Computed properties of Sc3Mn2IrGe3 (Amm2)

The starting structure is a calculated one from the Open Quantum Materials Database.

VASP relaxed the cell in r2SCAN, with PBE PAW potentials (Sc_sv, Mn_pv, Ge_d, Ir), a 500 eV cutoff, Gaussian smearing of 0.1 eV. A copy was also relaxed with PBEsol (GPAW) and the machine-learned potential PET-OMat-S.

Computing times, on virtual CPUs of a shared Intel Xeon server
Method | k-points | One run
r2SCAN (VASP) | 9×6×6 | not given
PBEsol (GPAW) | 9×6×6 | 3.6 min on 8 CPUs
TPSS (VASP) | 9×6×6 | not given
PET-OMat-S | n/a | under 1 s on 1 CPU
PBEsol+DMFT (w2dynamics) | 8×6×6 | not given
One run is the wall time to compute the 9-atom cell from scratch, at fixed geometry with those k-points, plus any analysis of its bands, orbitals and charges, which differs between methods. DMFT's k-points and times are for primitive cells, which can have fewer atoms, and one run covers its bands and all the iterations of its loop.

r2SCAN tends to overstate a metal's moments. The formation energy's elemental references include antiferromagnetic fcc Mn. The density of states is a broadened average over interpolated bands, and can be 20% or more from the value at the Fermi level itself. The spins were started parallel, and another order may lie lower.

data_Sc3Mn2IrGe3
_symmetry_space_group_name_H-M 'Amm2'
_symmetry_Int_Tables_number 38
_cell_length_a 3.983
_cell_length_b 11.681
_cell_length_c 6.591
_cell_angle_alpha 90
_cell_angle_beta 90
_cell_angle_gamma 90
loop_
_atom_site_label
_atom_site_fract_x
_atom_site_fract_y
_atom_site_fract_z
Sc1 0 0 0.9952
Sc2 0 0.2953 0.1393
Mn1 0.5 0.12 0.3116
Ge1 0 0 0.4239
Ge2 0.5 0.3338 0.431
Ir1 0.5 0 0.6682

Property | Method and value
Formation energy (eV/atom) | r2SCAN gives −0.827, PBEsol gives −0.725, PET-OMat-S gives −0.700
Spin moment per atom (μB) | r2SCAN gives 0.76, PBEsol gives 0.48
Volume per atom (Å³) | r2SCAN gives 17.03, PBEsol gives 15.90, PET-OMat-S gives 16.57
Bulk modulus (GPa) | PET-OMat-S gives 112
Density of states within 0.4 eV of E_F (states/eV per atom) | r2SCAN gives 0.47, PBEsol gives 0.66

It has no band gap in r2SCAN, and the states at the Fermi level are mainly Sc d and Mn d. Dynamical mean-field theory (PBEsol+DMFT in w2dynamics; U = 6 eV and J = 0.76 eV on Mn d) describes the paramagnet at 600 K. Such results depend on U and J. The paramagnet is a bad metal, in which d electrons of Mn scatter too strongly to form quasiparticles, so it has no mass enhancement. It has unscreened d moments of up to 3.1 μB.

At 0 K, PET-OMat-S finds no imaginary vibration in a supercell of 72 atoms.